Relaxed structures: CdCN2

Hydrostatic pressure was applied to CdCN2. The atoms and the lattice relaxed at each pressure.

CdCN2 (R-3m), relaxed in PBEsol (VASP):
{"group": "R-3m", "cell": {"a": 3.535, "c": 14.533}, "sites": [["C", "3b", 0, 0, 0.5], ["Cd", "3a", 0, 0, 0], ["N", "6c", 0, 0, 0.415]]}

CdCN2 (R-3m), at 5 GPa, relaxed in PBEsol (VASP):
{"group": "R-3m", "cell": {"a": 3.451, "c": 14.513}, "sites": [["C", "3b", 0, 0, 0.5], ["Cd", "3a", 0, 0, 0], ["N", "6c", 0, 0, 0.4152]]}

CdCN2 (R-3m), at 10 GPa, relaxed in PBEsol (VASP):
{"group": "R-3m", "cell": {"a": 3.381, "c": 14.515}, "sites": [["C", "3b", 0, 0, 0.5], ["Cd", "3a", 0, 0, 0], ["N", "6c", 0, 0, 0.4155]]}

CdCN2 (R-3m), at 20 GPa, relaxed in PBEsol (VASP):
{"group": "R-3m", "cell": {"a": 3.264, "c": 14.56}, "sites": [["C", "3b", 0, 0, 0.5], ["Cd", "3a", 0, 0, 0], ["N", "6c", 0, 0, 0.4162]]}
